Relaxed structures: C2H5NO2

The crystal structure of C2H5NO2 at 4 GPa was changed from P31 to P1 or P21. The composition was held, and the atoms and the lattice relaxed at 4 GPa within each structure's symmetry.

C2H5NO2 (P31), at 4 GPa, relaxed in r2SCAN+rVV10 (our DFT code):
{"group": "P3_1", "cell": {"a": 6.634, "c": 5.341}, "sites": [["C", "3a", 0.0624, 0.7325, 0.215], ["C", "3a", 0.078, 0.7699, 0.496], ["H", "3a", 0.0297, 0.9006, 0.5388], ["H", "3a", 0.1685, 0.4219, 0.9005], ["H", "3a", 0.4301, 0.35, 0.1513], ["H", "3a", 0.4698, 0.0406, 0.2394], ["H", "3a", 0.5044, 0.2508, 0.8982], ["N", "3a", 0.4462, 0.3615, 0.9563], ["O", "3a", 0.1097, 0.324, 0.4148], ["O", "3a", 0.4506, 0.342, 0.465]]}

C2H5NO2 (P1), at 4 GPa, relaxed in HSE06+D3 (VASP):
10
Lattice="3.6652 -0.0449 -0.0847 0.3626 4.3515 -0.0338 1.1024 1.8599 4.2153" pbc="T T T"
N 2.053 0.225 0.246
H 2.81 0.821 0.595
H 1.251 2.968 0.851
C 1.983 3.66 1.264
H 2.823 3.068 1.611
O 4.035 1.077 2.082
C 1.328 4.397 2.401
O 1.358 3.879 3.54
H 3.507 1.595 3.608
H 2.401 2.726 4.133

C2H5NO2 (P1), at 4 GPa, relaxed in r2SCAN+D3(BJ) (our DFT code):
10
Lattice="3.5793 -0.0341 -0.1414 0.3676 4.402 -0.0573 1.016 1.8668 4.1757" pbc="T T T"
N 1.998 0.221 0.215
H 2.73 0.84 0.58
H 1.205 3.002 0.8
C 1.931 3.701 1.215
H 2.771 3.111 1.568
O 3.981 1.138 2.004
C 1.273 4.449 2.348
H 3.397 1.607 3.546
O 1.207 3.895 3.468
H 2.251 2.714 4.048

C2H5NO2 (P1), at 4 GPa, relaxed in r2SCAN+rVV10 (our DFT code):
10
Lattice="3.5533 -0.0331 -0.159 0.3664 4.4181 -0.0641 0.9881 1.8691 4.16" pbc="T T T"
N 1.981 0.22 0.205
H 2.705 0.847 0.575
H 1.183 3.016 0.781
C 1.911 3.713 1.197
H 2.749 3.118 1.55
O 3.969 1.153 1.985
C 1.257 4.464 2.332
O 1.163 3.897 3.445
H 3.363 1.61 3.523
H 2.203 2.711 4.016

C2H5NO2 (P21), at 4 GPa, relaxed in HSE06+D3 (VASP):
{"group": "P2_1", "cell": {"a": 4.909, "b": 5.739, "c": 5.307, "beta": 115.33}, "sites": [["C", "2a", 0.3438, 0.4719, 0.4456], ["C", "2a", 0.3779, 0.4477, 0.7406], ["H", "2a", 0.0769, 0.0029, 0.3709], ["H", "2a", 0.1355, 0.5347, 0.9721], ["H", "2a", 0.1377, 0.739, 0.7494], ["H", "2a", 0.3702, 0.262, 0.7798], ["H", "2a", 0.4074, 0.017, 0.1115], ["N", "2a", 0.1317, 0.5625, 0.7753], ["O", "2a", 0.0855, 0.5182, 0.2586], ["O", "2a", 0.4302, 0.9327, 0.5996]]}

C2H5NO2 (P21), at 4 GPa, relaxed in rVV10 (VASP):
{"group": "P2_1", "cell": {"a": 4.929, "b": 5.7, "c": 5.38, "beta": 116.07}, "sites": [["C", "2a", 0.3393, 0.4732, 0.4449], ["C", "2a", 0.3816, 0.4457, 0.741], ["H", "2a", 0.0776, 0.002, 0.3699], ["H", "2a", 0.1404, 0.5338, 0.9735], ["H", "2a", 0.1405, 0.7421, 0.7522], ["H", "2a", 0.3736, 0.2575, 0.7796], ["H", "2a", 0.401, 0.0167, 0.1114], ["N", "2a", 0.1341, 0.5626, 0.7774], ["O", "2a", 0.0757, 0.525, 0.2587], ["O", "2a", 0.4364, 0.9302, 0.6048]]}

C2H5NO2 (P21), at 4 GPa, relaxed in r2SCAN+D3(BJ) (our DFT code):
{"group": "P2_1", "cell": {"a": 4.879, "b": 5.692, "c": 5.324, "beta": 115.77}, "sites": [["C", "2a", 0.3394, 0.4727, 0.4422], ["C", "2a", 0.3806, 0.4454, 0.739], ["H", "2a", 0.0778, 0.0026, 0.3713], ["H", "2a", 0.1393, 0.5359, 0.9725], ["H", "2a", 0.1416, 0.7405, 0.7486], ["H", "2a", 0.372, 0.2583, 0.7779], ["H", "2a", 0.4016, 0.0153, 0.1137], ["N", "2a", 0.1334, 0.5628, 0.7755], ["O", "2a", 0.0786, 0.5274, 0.259], ["O", "2a", 0.4377, 0.9279, 0.6077]]}

C2H5NO2 (P21), at 4 GPa, relaxed in r2SCAN+rVV10 (our DFT code):
{"group": "P2_1", "cell": {"a": 4.875, "b": 5.676, "c": 5.326, "beta": 115.88}, "sites": [["C", "2a", 0.3383, 0.4728, 0.4416], ["C", "2a", 0.3806, 0.4449, 0.7387], ["H", "2a", 0.0786, 0.0026, 0.3721], ["H", "2a", 0.1394, 0.5361, 0.9724], ["H", "2a", 0.1421, 0.7413, 0.7484], ["H", "2a", 0.3717, 0.257, 0.7774], ["H", "2a", 0.4005, 0.0149, 0.1138], ["N", "2a", 0.1334, 0.5629, 0.7752], ["O", "2a", 0.0771, 0.5293, 0.2587], ["O", "2a", 0.4393, 0.9269, 0.6091]]}
